Relaxed structures: BaSi2

In BaSi2, every Si atom was replaced by Sn or Pb. Each began in the structure of BaSi2, and the atoms and the lattice relaxed within its symmetry.

BaSi2 (Pnma), relaxed in r2SCAN:
{"group": "Pnma", "cell": {"a": 9.048, "b": 6.751, "c": 11.6}, "sites": [["Ba", "4c", 0.0137, 0.25, 0.808], ["Ba", "4c", 0.1572, 0.75, 0.5955], ["Si", "4c", 0.0867, 0.75, 0.9104], ["Si", "4c", 0.1979, 0.25, 0.5335], ["Si", "8d", 0.1946, 0.073, 0.3555]]}

BaSi2 (Pnma), relaxed in r2SCAN+SOC:
{"group": "Pnma", "cell": {"a": 9.047, "b": 6.751, "c": 11.598}, "sites": [["Ba", "4c", 0.0137, 0.25, 0.808], ["Ba", "4c", 0.1573, 0.75, 0.5955], ["Si", "4c", 0.0867, 0.75, 0.9104], ["Si", "4c", 0.1979, 0.25, 0.5335], ["Si", "8d", 0.1946, 0.073, 0.3555]]}

BaSi2 (Pnma), relaxed in B3LYP:
{"group": "Pnma", "cell": {"a": 9.205, "b": 6.851, "c": 11.778}, "sites": [["Ba", "4c", 0.0115, 0.25, 0.807], ["Ba", "4c", 0.1527, 0.75, 0.5948], ["Si", "4c", 0.0869, 0.75, 0.9122], ["Si", "4c", 0.2001, 0.25, 0.5325], ["Si", "8d", 0.1979, 0.0742, 0.3558]]}

BaSn2 (Pnma), relaxed in r2SCAN:
{"group": "Pnma", "cell": {"a": 9.791, "b": 7.32, "c": 12.486}, "sites": [["Ba", "4c", 0.0167, 0.25, 0.81], ["Ba", "4c", 0.1521, 0.75, 0.5944], ["Sn", "4c", 0.062, 0.75, 0.905], ["Sn", "4c", 0.1925, 0.25, 0.5503], ["Sn", "8d", 0.1886, 0.0493, 0.3473]]}

BaSn2 (Pnma), relaxed in HSE06:
{"group": "Pnma", "cell": {"a": 9.752, "b": 7.339, "c": 12.397}, "sites": [["Ba", "4c", 0.0182, 0.25, 0.8104], ["Ba", "4c", 0.151, 0.75, 0.5923], ["Sn", "4c", 0.0603, 0.75, 0.9032], ["Sn", "4c", 0.1928, 0.25, 0.55], ["Sn", "8d", 0.1889, 0.0504, 0.3456]]}

BaSn2 (Pnma), relaxed in B3LYP:
{"group": "Pnma", "cell": {"a": 10.065, "b": 7.474, "c": 12.708}, "sites": [["Ba", "4c", 0.0153, 0.25, 0.8071], ["Ba", "4c", 0.1426, 0.75, 0.5931], ["Sn", "4c", 0.063, 0.75, 0.9087], ["Sn", "4c", 0.1964, 0.25, 0.5495], ["Sn", "8d", 0.1941, 0.0516, 0.3476]]}

BaPb2 (Pnma), relaxed in r2SCAN:
{"group": "Pnma", "cell": {"a": 10.068, "b": 7.385, "c": 12.528}, "sites": [["Ba", "4c", 0.0179, 0.25, 0.8158], ["Ba", "4c", 0.1457, 0.75, 0.5916], ["Pb", "4c", 0.0576, 0.75, 0.897], ["Pb", "4c", 0.1911, 0.25, 0.5547], ["Pb", "8d", 0.1854, 0.0406, 0.3411]]}

BaPb2 (Pnma), relaxed in PBEsol:
{"group": "Pnma", "cell": {"a": 9.653, "b": 7.277, "c": 12.155}, "sites": [["Ba", "4c", 0.0209, 0.25, 0.8281], ["Ba", "4c", 0.1603, 0.75, 0.586], ["Pb", "4c", 0.0492, 0.75, 0.8789], ["Pb", "4c", 0.1809, 0.25, 0.5583], ["Pb", "8d", 0.1729, 0.0355, 0.3372]]}

BaPb2 (Pnma), relaxed in r2SCAN+SOC:
{"group": "Pnma", "cell": {"a": 10.005, "b": 7.365, "c": 12.496}, "sites": [["Ba", "4c", 0.0174, 0.25, 0.8166], ["Ba", "4c", 0.1465, 0.75, 0.5926], ["Pb", "4c", 0.0572, 0.75, 0.8971], ["Pb", "4c", 0.1889, 0.25, 0.556], ["Pb", "8d", 0.1847, 0.0389, 0.3416]]}

BaPb2 (Pnma), relaxed in HSE06:
{"group": "Pnma", "cell": {"a": 10.04, "b": 7.448, "c": 12.435}, "sites": [["Ba", "4c", 0.0193, 0.25, 0.815], ["Ba", "4c", 0.1433, 0.75, 0.5879], ["Pb", "4c", 0.0537, 0.75, 0.894], ["Pb", "4c", 0.1932, 0.25, 0.5538], ["Pb", "8d", 0.1876, 0.0435, 0.3386]]}

BaPb2 (Pnma), relaxed in B3LYP:
{"group": "Pnma", "cell": {"a": 10.516, "b": 7.548, "c": 12.731}, "sites": [["Ba", "4c", 0.0167, 0.25, 0.8126], ["Ba", "4c", 0.1302, 0.75, 0.5905], ["Pb", "4c", 0.0622, 0.75, 0.9016], ["Pb", "4c", 0.1966, 0.25, 0.5539], ["Pb", "8d", 0.1925, 0.0429, 0.3406]]}
